Relaxed structures: ScGa3Al2N6

One point defect at a time was put into ScGa3Al2N6: N vacancy (site 6 of 6); Al vacancy (site 2 of 2); Sc-on-Al antisite (site 2 of 2). The perfect cell has 36 atoms. Its lattice was held, and the atoms relaxed.

A neutral N vacancy (site 6 of 6) in ScGa3Al2N6 (P3m1), 36-atom cell, spin-polarized, relaxed in LDA (VASP):
{"group": "P31m", "cell": {"a": 5.507, "c": 15.441}, "sites": [["Al", "1a", 0, 0, 0.9909], ["Al", "2b", "1/3", "2/3", 0.9899], ["Al", "3c", 0, 0.3427, 0.8306], ["Ga", "1a", 0, 0, 0.339], ["Ga", "1a", 0, 0, 0.6825], ["Ga", "2b", "1/3", "2/3", 0.3403], ["Ga", "2b", "1/3", "2/3", 0.6692], ["Ga", "3c", 0, 0.3302, 0.506], ["N", "1a", 0, 0, 0.111], ["N", "1a", 0, 0, 0.4652], ["N", "2b", "1/3", "2/3", 0.1099], ["N", "2b", "1/3", "2/3", 0.4674], ["N", "2b", "1/3", "2/3", 0.7955], ["N", "3c", 0, 0.3291, 0.633], ["N", "3c", 0, 0.3308, 0.9522], ["N", "3c", 0, 0.3341, 0.2995], ["Sc", "3c", 0, 0.3339, 0.1621]]}

A neutral Al vacancy (site 2 of 2) in ScGa3Al2N6 (P3m1), 36-atom cell, spin-polarized, relaxed in LDA (VASP):
{"group": "P31m", "cell": {"a": 5.507, "c": 15.441}, "sites": [["Al", "2b", "1/3", "2/3", 0.9965], ["Al", "3c", 0, 0.3351, 0.831], ["Ga", "1a", 0, 0, 0.3386], ["Ga", "1a", 0, 0, 0.6712], ["Ga", "2b", "1/3", "2/3", 0.3401], ["Ga", "2b", "1/3", "2/3", 0.6689], ["Ga", "3c", 0, 0.3325, 0.5044], ["N", "1a", 0, 0, 0.1192], ["N", "1a", 0, 0, 0.465], ["N", "1a", 0, 0, 0.798], ["N", "2b", "1/3", "2/3", 0.115], ["N", "2b", "1/3", "2/3", 0.466], ["N", "2b", "1/3", "2/3", 0.7931], ["N", "3c", 0, 0.3318, 0.6298], ["N", "3c", 0, 0.3344, 0.3009], ["N", "3c", 0, 0.3909, 0.9495], ["Sc", "3c", 0, 0.3322, 0.1638]]}

A neutral Sc-on-Al antisite (site 2 of 2) in ScGa3Al2N6 (P3m1), 36-atom cell, relaxed in LDA (VASP):
{"group": "P31m", "cell": {"a": 5.507, "c": 15.441}, "sites": [["Al", "2b", "1/3", "2/3", 0.9913], ["Al", "3c", 0, 0.3413, 0.8312], ["Ga", "1a", 0, 0, 0.3393], ["Ga", "1a", 0, 0, 0.6725], ["Ga", "2b", "1/3", "2/3", 0.3406], ["Ga", "2b", "1/3", "2/3", 0.669], ["Ga", "3c", 0, 0.3319, 0.505], ["N", "1a", 0, 0, 0.1176], ["N", "1a", 0, 0, 0.4652], ["N", "1a", 0, 0, 0.801], ["N", "2b", "1/3", "2/3", 0.1126], ["N", "2b", "1/3", "2/3", 0.4665], ["N", "2b", "1/3", "2/3", 0.7938], ["N", "3c", 0, 0.3312, 0.6308], ["N", "3c", 0, 0.3343, 0.3004], ["N", "3c", 0, 0.3616, 0.9521], ["Sc", "1a", 0, 0, 0.9858], ["Sc", "3c", 0, 0.3359, 0.1641]]}
